Relaxed structures: Sn4S2TeSe

Biaxial strain was applied to Sn4S2TeSe in the (001) plane. Positive strain is tensile. Indices refer to the conventional cell of the ordered crystal (Pm). The atoms and the rest of the lattice relaxed, so that the only stress is the imposed one.

Sn4S2TeSe (Pm), -2.4% biaxial strain in the (001) plane, relaxed in rVV10:
{"group": "Pm", "cell": {"a": 4.586, "b": 4.123, "c": 11.881, "beta": 90.14}, "sites": [["S", "1a", 0.4678, 0, 0.1396], ["S", "1b", 0.5163, 0.5, 0.8584], ["Se", "1a", 0.0262, 0, 0.6546], ["Sn", "1a", 0.139, 0, 0.8865], ["Sn", "1a", 0.4328, 0, 0.366], ["Sn", "1b", 0.6081, 0.5, 0.6336], ["Sn", "1b", 0.8404, 0.5, 0.1045], ["Te", "1b", 0.9695, 0.5, 0.3569]]}

Sn4S2TeSe (Pm), -1.2% biaxial strain in the (001) plane, relaxed in rVV10:
{"group": "Pm", "cell": {"a": 4.643, "b": 4.174, "c": 11.803, "beta": 90.07}, "sites": [["S", "1a", 0.5109, 0, 0.1408], ["S", "1b", 0.4733, 0.5, 0.8611], ["Se", "1b", 0.023, 0.5, 0.3454], ["Sn", "1a", 0.6135, 0, 0.3659], ["Sn", "1a", 0.8377, 0, 0.8965], ["Sn", "1b", 0.1417, 0.5, 0.1127], ["Sn", "1b", 0.4278, 0.5, 0.6342], ["Te", "1a", 0.972, 0, 0.6435]]}

Sn4S2TeSe (Pm), +1.2% biaxial strain in the (001) plane, relaxed in rVV10:
{"group": "Pm", "cell": {"a": 4.755, "b": 4.275, "c": 11.621, "beta": 90.34}, "sites": [["S", "1a", 0.4999, 0, 0.139], ["S", "1b", 0.4846, 0.5, 0.8624], ["Se", "1b", 0.0157, 0.5, 0.3444], ["Sn", "1a", 0.6236, 0, 0.3655], ["Sn", "1a", 0.8312, 0, 0.9001], ["Sn", "1b", 0.1479, 0.5, 0.1097], ["Sn", "1b", 0.4182, 0.5, 0.634], ["Te", "1a", 0.9789, 0, 0.6448]]}

Sn4S2TeSe (Pm), +2.4% biaxial strain in the (001) plane, relaxed in rVV10:
{"group": "Pm", "cell": {"a": 4.812, "b": 4.326, "c": 11.517, "beta": 90.45}, "sites": [["S", "1a", 0.4937, 0, 0.1384], ["S", "1b", 0.4908, 0.5, 0.8631], ["Se", "1b", 0.0109, 0.5, 0.3436], ["Sn", "1a", 0.6277, 0, 0.3656], ["Sn", "1a", 0.8282, 0, 0.9024], ["Sn", "1b", 0.1507, 0.5, 0.1078], ["Sn", "1b", 0.4142, 0.5, 0.6334], ["Te", "1a", 0.9837, 0, 0.6457]]}

Sn4S2TeSe (Pm), +2.4% biaxial strain in the (001) plane, other dimensions held, relaxed in rVV10:
{"group": "Pm", "cell": {"a": 4.812, "b": 4.326, "c": 11.717, "beta": 90.22}, "sites": [["S", "1a", 0.4965, 0, 0.1393], ["S", "1b", 0.4888, 0.5, 0.8629], ["Se", "1b", 0.0116, 0.5, 0.3425], ["Sn", "1a", 0.6265, 0, 0.363], ["Sn", "1a", 0.829, 0, 0.8993], ["Sn", "1b", 0.1513, 0.5, 0.1101], ["Sn", "1b", 0.4148, 0.5, 0.6368], ["Te", "1a", 0.9815, 0, 0.6461]]}
